Relaxed structures: La2PtCu3

In La2PtCu3, a fraction x of the Cu atoms was replaced by Ag. Every composition used one cell of 12 atoms with 6 of these sites, and the atoms and the lattice relaxed.

La2PtCu3 (Pmm2), relaxed in r2SCAN (our DFT code):
{"group": "Pmm2", "cell": {"a": 3.906, "b": 4.251, "c": 7.645}, "sites": [["Cu", "1c", 0.5, 0, 0.6681], ["Cu", "1d", 0.5, 0.5, 0.1444], ["Cu", "1d", 0.5, 0.5, 0.8255], ["La", "1a", 0, 0, 0.997], ["La", "1b", 0, 0.5, 0.4845], ["Pt", "1c", 0.5, 0, 0.3318]]}

La2PtCu3 (Pmm2), relaxed in PBEsol (our DFT code):
{"group": "Pmm2", "cell": {"a": 3.815, "b": 4.248, "c": 7.548}, "sites": [["Cu", "1c", 0.5, 0, 0.6685], ["Cu", "1d", 0.5, 0.5, 0.1451], ["Cu", "1d", 0.5, 0.5, 0.8245], ["La", "1a", 0, 0, 0.9979], ["La", "1b", 0, 0.5, 0.4848], ["Pt", "1c", 0.5, 0, 0.3305]]}

La2PtCu3 (Pmm2), relaxed in BEEF-vdW (VASP):
{"group": "Pmm2", "cell": {"a": 3.866, "b": 4.404, "c": 7.727}, "sites": [["Cu", "1c", 0.5, 0, 0.6692], ["Cu", "1d", 0.5, 0.5, 0.1459], ["Cu", "1d", 0.5, 0.5, 0.8232], ["La", "1a", 0, 0, 0.0001], ["La", "1b", 0, 0.5, 0.4834], ["Pt", "1c", 0.5, 0, 0.3295]]}

La2PtCu3 (Pmm2), relaxed in r2SCAN+rVV10 (our DFT code):
{"group": "Pmm2", "cell": {"a": 3.874, "b": 4.243, "c": 7.599}, "sites": [["Cu", "1a", 0, 0, 0.6684], ["Cu", "1b", 0, 0.5, 0.1445], ["Cu", "1b", 0, 0.5, 0.8251], ["La", "1c", 0.5, 0, 0.997], ["La", "1d", 0.5, 0.5, 0.485], ["Pt", "1a", 0, 0, 0.3313]]}

La2PtCu3 (Pmm2), relaxed in HSE06 (our DFT code):
{"group": "Pmm2", "cell": {"a": 3.875, "b": 4.285, "c": 7.784}, "sites": [["Cu", "1c", 0.5, 0, 0.6653], ["Cu", "1d", 0.5, 0.5, 0.1459], ["Cu", "1d", 0.5, 0.5, 0.8269], ["La", "1a", 0, 0, 0.0008], ["La", "1b", 0, 0.5, 0.4807], ["Pt", "1c", 0.5, 0, 0.3318]]}

La2PtCu3 (Pmm2), relaxed in HISS (our DFT code):
{"group": "Pmm2", "cell": {"a": 3.882, "b": 4.291, "c": 7.807}, "sites": [["Cu", "1c", 0.5, 0, 0.6647], ["Cu", "1d", 0.5, 0.5, 0.1462], ["Cu", "1d", 0.5, 0.5, 0.8271], ["La", "1a", 0, 0, 0.0011], ["La", "1b", 0, 0.5, 0.4803], ["Pt", "1c", 0.5, 0, 0.3318]]}

La4Pt2Cu5Ag (Fmm2), relaxed in PBEsol (our DFT code):
{"group": "Fmm2", "cell": {"a": 7.605, "b": 8.594, "c": 15.367}, "sites": [["Ag", "4a", 0, 0, 0.9144], ["Cu", "4a", 0, 0, 0.4175], ["Cu", "8c", 0, 0.2386, 0.3343], ["Cu", "8c", 0, 0.2453, 0.6771], ["La", "8b", 0.25, 0.25, 0.0109], ["La", "8d", 0.2481, 0, 0.2482], ["Pt", "4a", 0, 0, 0.0924], ["Pt", "4a", 0, 0, 0.5834]]}

La4Pt2Cu5Ag (Fmm2), relaxed in BEEF-vdW (VASP):
{"group": "Fmm2", "cell": {"a": 7.707, "b": 8.932, "c": 15.715}, "sites": [["Ag", "4a", 0, 0, 0.914], ["Cu", "4a", 0, 0, 0.4172], ["Cu", "8c", 0, 0.239, 0.3352], ["Cu", "8c", 0, 0.246, 0.6766], ["La", "8b", 0.25, 0.25, 0.0119], ["La", "8d", 0.2482, 0, 0.2466], ["Pt", "4a", 0, 0, 0.0928], ["Pt", "4a", 0, 0, 0.5842]]}

La4Pt2Cu5Ag (Fmm2), relaxed in HSE06 (our DFT code):
{"group": "Fmm2", "cell": {"a": 7.739, "b": 8.66, "c": 15.83}, "sites": [["Ag", "4a", 0, 0, 0.9155], ["Cu", "4a", 0, 0, 0.419], ["Cu", "8c", 0, 0.2393, 0.3334], ["Cu", "8c", 0, 0.246, 0.6769], ["La", "8b", 0.25, 0.25, 0.013], ["La", "8d", 0.2484, 0, 0.2467], ["Pt", "4a", 0, 0, 0.0911], ["Pt", "4a", 0, 0, 0.583]]}

La4Pt2Cu5Ag (Fmm2), relaxed in HISS (our DFT code):
{"group": "Fmm2", "cell": {"a": 7.754, "b": 8.669, "c": 15.876}, "sites": [["Ag", "4a", 0, 0, 0.9157], ["Cu", "4a", 0, 0, 0.4193], ["Cu", "8c", 0, 0.2393, 0.3334], ["Cu", "8c", 0, 0.2462, 0.6767], ["La", "8b", 0.25, 0.25, 0.0132], ["La", "8d", 0.2485, 0, 0.2465], ["Pt", "4a", 0, 0, 0.091], ["Pt", "4a", 0, 0, 0.5831]]}

La4Pt2Cu3Ag3 (Fmm2), relaxed in PBEsol (our DFT code):
{"group": "Fmm2", "cell": {"a": 7.447, "b": 8.986, "c": 15.673}, "sites": [["Ag", "4a", 0, 0, 0.9259], ["Ag", "8c", 0, 0.2461, 0.6648], ["Cu", "4a", 0, 0, 0.0898], ["Cu", "4a", 0, 0, 0.4284], ["Cu", "4a", 0, 0, 0.5817], ["La", "8b", 0.25, 0.25, 0.4959], ["La", "8d", 0.2475, 0, 0.2618], ["Pt", "8c", 0, 0.2359, 0.3389]]}

La4Pt2Cu3Ag3 (Fmm2), relaxed in BEEF-vdW (VASP) (doubtful: it relaxed to a cell whose proportions differ from the given one's by over 8%):
{"group": "Fmm2", "cell": {"a": 7.592, "b": 9.306, "c": 16.053}, "sites": [["Ag", "4a", 0, 0, 0.926], ["Ag", "8c", 0, 0.2458, 0.6646], ["Cu", "4a", 0, 0, 0.0907], ["Cu", "4a", 0, 0, 0.428], ["Cu", "4a", 0, 0, 0.5822], ["La", "8b", 0.25, 0.25, 0.4939], ["La", "8d", 0.2463, 0, 0.2628], ["Pt", "8c", 0, 0.2363, 0.3396]]}

La4Pt2Cu3Ag3 (Fmm2), relaxed in r2SCAN+rVV10 (our DFT code):
{"group": "Fmm2", "cell": {"a": 7.626, "b": 8.818, "c": 15.978}, "sites": [["Ag", "4a", 0, 0, 0.9263], ["Ag", "8c", 0, 0.2459, 0.6654], ["Cu", "4a", 0, 0, 0.0875], ["Cu", "4a", 0, 0, 0.4299], ["Cu", "4a", 0, 0, 0.5798], ["La", "8b", 0.25, 0.25, 0.4976], ["La", "8d", 0.2478, 0, 0.2625], ["Pt", "8c", 0, 0.2345, 0.3371]]}

La4Pt2Cu3Ag3 (Fmm2), relaxed in HSE06 (our DFT code) (doubtful: it relaxed to a cell whose proportions differ from the given one's by over 8%):
{"group": "Fmm2", "cell": {"a": 7.612, "b": 9.307, "c": 15.685}, "sites": [["Ag", "4a", 0, 0, 0.9256], ["Ag", "8c", 0, 0.2463, 0.6645], ["Cu", "4a", 0, 0, 0.0915], ["Cu", "4a", 0, 0, 0.4265], ["Cu", "4a", 0, 0, 0.5835], ["La", "8b", 0.25, 0.25, 0.4917], ["La", "8d", 0.246, 0, 0.2634], ["Pt", "8c", 0, 0.2374, 0.3411]]}

La4Pt2Cu3Ag3 (Fmm2), relaxed in HISS (our DFT code) (doubtful: it relaxed to a cell whose proportions differ from the given one's by over 8%):
{"group": "Fmm2", "cell": {"a": 7.648, "b": 9.331, "c": 15.68}, "sites": [["Ag", "4a", 0, 0, 0.9256], ["Ag", "8c", 0, 0.2463, 0.6647], ["Cu", "4a", 0, 0, 0.0915], ["Cu", "4a", 0, 0, 0.426], ["Cu", "4a", 0, 0, 0.5835], ["La", "8b", 0.25, 0.25, 0.4915], ["La", "8d", 0.2459, 0, 0.2635], ["Pt", "8c", 0, 0.2378, 0.3414]]}

La4Pt2CuAg5 (Fmm2), unstable to distortion according to a learned potential, relaxed in PBEsol (our DFT code):
{"group": "Fmm2", "cell": {"a": 7.315, "b": 9.359, "c": 15.917}, "sites": [["Ag", "4a", 0, 0, 0.0918], ["Ag", "4a", 0, 0, 0.4289], ["Ag", "4a", 0, 0, 0.9226], ["Ag", "8c", 0, 0.2395, 0.6657], ["Cu", "4a", 0, 0, 0.5891], ["La", "8b", 0.25, 0.25, 0.4927], ["La", "8d", 0.2488, 0, 0.2626], ["Pt", "8c", 0, 0.2464, 0.337]]}

La4Pt2CuAg5 (Fmm2), unstable to distortion according to a learned potential, relaxed in BEEF-vdW (VASP):
{"group": "Fmm2", "cell": {"a": 7.486, "b": 9.649, "c": 16.369}, "sites": [["Ag", "4a", 0, 0, 0.092], ["Ag", "4a", 0, 0, 0.429], ["Ag", "4a", 0, 0, 0.9229], ["Ag", "8c", 0, 0.2396, 0.6657], ["Cu", "4a", 0, 0, 0.5892], ["La", "8b", 0.25, 0.25, 0.4908], ["La", "8d", 0.2484, 0, 0.2639], ["Pt", "8c", 0, 0.2465, 0.3374]]}

La4Pt2CuAg5 (Fmm2), unstable to distortion according to a learned potential, relaxed in HSE06 (our DFT code):
{"group": "Fmm2", "cell": {"a": 7.507, "b": 9.589, "c": 16.063}, "sites": [["Ag", "4a", 0, 0, 0.0921], ["Ag", "4a", 0, 0, 0.4286], ["Ag", "4a", 0, 0, 0.9224], ["Ag", "8c", 0, 0.2405, 0.6661], ["Cu", "4a", 0, 0, 0.5903], ["La", "8b", 0.25, 0.25, 0.4886], ["La", "8d", 0.2485, 0, 0.2643], ["Pt", "8c", 0, 0.2467, 0.3388]]}

La4Pt2CuAg5 (Fmm2), unstable to distortion according to a learned potential, relaxed in HISS (our DFT code):
{"group": "Fmm2", "cell": {"a": 7.533, "b": 9.608, "c": 16.079}, "sites": [["Ag", "4a", 0, 0, 0.092], ["Ag", "4a", 0, 0, 0.4284], ["Ag", "4a", 0, 0, 0.9223], ["Ag", "8c", 0, 0.2407, 0.6662], ["Cu", "4a", 0, 0, 0.5902], ["La", "8b", 0.25, 0.25, 0.4883], ["La", "8d", 0.2485, 0, 0.2644], ["Pt", "8c", 0, 0.2469, 0.3389]]}

La2PtAg3 (Pmm2), relaxed in r2SCAN (our DFT code):
{"group": "Pmm2", "cell": {"a": 3.739, "b": 4.79, "c": 8.122}, "sites": [["Ag", "1c", 0.5, 0, 0.6621], ["Ag", "1d", 0.5, 0.5, 0.153], ["Ag", "1d", 0.5, 0.5, 0.8194], ["La", "1a", 0, 0, 0.0237], ["La", "1b", 0, 0.5, 0.4704], ["Pt", "1c", 0.5, 0, 0.3227]]}

La2PtAg3 (Pmm2), relaxed in PBEsol (our DFT code):
{"group": "Pmm2", "cell": {"a": 3.631, "b": 4.737, "c": 8.077}, "sites": [["Ag", "1c", 0.5, 0, 0.6616], ["Ag", "1d", 0.5, 0.5, 0.1537], ["Ag", "1d", 0.5, 0.5, 0.8205], ["La", "1a", 0, 0, 0.0202], ["La", "1b", 0, 0.5, 0.4716], ["Pt", "1c", 0.5, 0, 0.3236]]}

La2PtAg3 (Pmm2), relaxed in BEEF-vdW (VASP):
{"group": "Pmm2", "cell": {"a": 3.724, "b": 4.878, "c": 8.313}, "sites": [["Ag", "1c", 0.5, 0, 0.6616], ["Ag", "1d", 0.5, 0.5, 0.1531], ["Ag", "1d", 0.5, 0.5, 0.8202], ["La", "1a", 0, 0, 0.0244], ["La", "1b", 0, 0.5, 0.469], ["Pt", "1c", 0.5, 0, 0.323]]}

La2PtAg3 (Pmm2), relaxed in r2SCAN+rVV10 (our DFT code):
{"group": "Pmm2", "cell": {"a": 3.687, "b": 4.765, "c": 8.101}, "sites": [["Ag", "1c", 0.5, 0, 0.6624], ["Ag", "1d", 0.5, 0.5, 0.1528], ["Ag", "1d", 0.5, 0.5, 0.8198], ["La", "1a", 0, 0, 0.0217], ["La", "1b", 0, 0.5, 0.4708], ["Pt", "1c", 0.5, 0, 0.3237]]}

La2PtAg3 (Pmm2), relaxed in HSE06 (our DFT code):
{"group": "Pmm2", "cell": {"a": 3.74, "b": 4.835, "c": 8.162}, "sites": [["Ag", "1c", 0.5, 0, 0.6608], ["Ag", "1d", 0.5, 0.5, 0.154], ["Ag", "1d", 0.5, 0.5, 0.8194], ["La", "1a", 0, 0, 0.0279], ["La", "1b", 0, 0.5, 0.4683], ["Pt", "1c", 0.5, 0, 0.3209]]}

La2PtAg3 (Pmm2), relaxed in HISS (our DFT code):
{"group": "Pmm2", "cell": {"a": 3.754, "b": 4.844, "c": 8.169}, "sites": [["Ag", "1c", 0.5, 0, 0.6607], ["Ag", "1d", 0.5, 0.5, 0.1542], ["Ag", "1d", 0.5, 0.5, 0.8195], ["La", "1a", 0, 0, 0.0282], ["La", "1b", 0, 0.5, 0.4681], ["Pt", "1c", 0.5, 0, 0.3207]]}
